Triclinic Pt6Cu8SnPb from first principles

Pt6Cu8SnPb was modelled from Pt3Pd4Sn (C2/m) by replacing Pd by Cu, then replacing 50% of the Sn by Pb in an ordered pattern.

How was it computed?
r2SCAN: meta-GGA DFT (our DFT code), gave the structure
HSE06: hybrid DFT (our DFT code), at the r2SCAN geometry
SevenNet-l3i5: machine-learned potential, relaxed for itself

Computing times, on virtual CPUs of a shared AMD EPYC server
Method | k-points | One run
r2SCAN (our DFT code) | 7×5×5 | 2.3 min on 2 CPUs
r2SCAN (VASP) | 7×5×5 | not given
r2SCAN+rVV10 (our DFT code) | 7×5×5 | 98 s on 4 CPUs
HSE06 (our DFT code) | 7×5×5 | 1.7 min on 16 CPUs
HISS (our DFT code) | 7×5×5 | 1.8 min on 16 CPUs
SevenNet-l3i5 | n/a | under 1 s on 1 CPU
One run is the wall time to compute the 16-atom cell from scratch, at fixed geometry with those k-points, plus any analysis of its bands, orbitals and charges, which differs between methods.

HSE06 tends to make a metal's bands too wide and its moments too large, so a GGA is often nearer to measurement. The density of states is a broadened average over interpolated bands, and can be 20% or more from the value at the Fermi level itself. The k-mesh alone can make changes of about 3% in the density of states, so its trend here is hardly resolved.

Where are the atoms?
data_Pt6Cu8SnPb
_symmetry_space_group_name_H-M 'P-1'
_symmetry_Int_Tables_number 2
_cell_length_a 4.679
_cell_length_b 7.19
_cell_length_c 7.274
_cell_angle_alpha 106.84
_cell_angle_beta 100.88
_cell_angle_gamma 90.56
loop_
_atom_site_label
_atom_site_fract_x
_atom_site_fract_y
_atom_site_fract_z
Cu1 0.4333 0.3531 0.2984
Cu2 0.0555 0.6415 0.1876
Cu3 0.8087 0.1069 0.4323
Cu4 0.3112 0.1129 0.9334
Pb1 0 0.5 0.5
Sn1 0.5 0.5 0
Pt1 0.2478 0.0011 0.2519
Pt2 0.876 0.2504 0.1196
Pt3 0.3917 0.2567 0.6268

What does the calculation predict?
Property | r2SCAN | HSE06 | SevenNet-l3i5
Formation energy (eV/atom) | −0.147 | n/a | −0.113
Volume per atom (Å³) | 14.34 | n/a | 14.71
Bulk modulus (GPa) | n/a | n/a | 143
Density of states within 0.4 eV of E_F (states/eV per atom) | 0.32 | 0.23 | n/a

It has no band gap in r2SCAN. It has none in HSE06 or HISS either.

What is known of its stability?
At 0 K, SevenNet-l3i5 finds no imaginary vibration in a supercell of 32 atoms.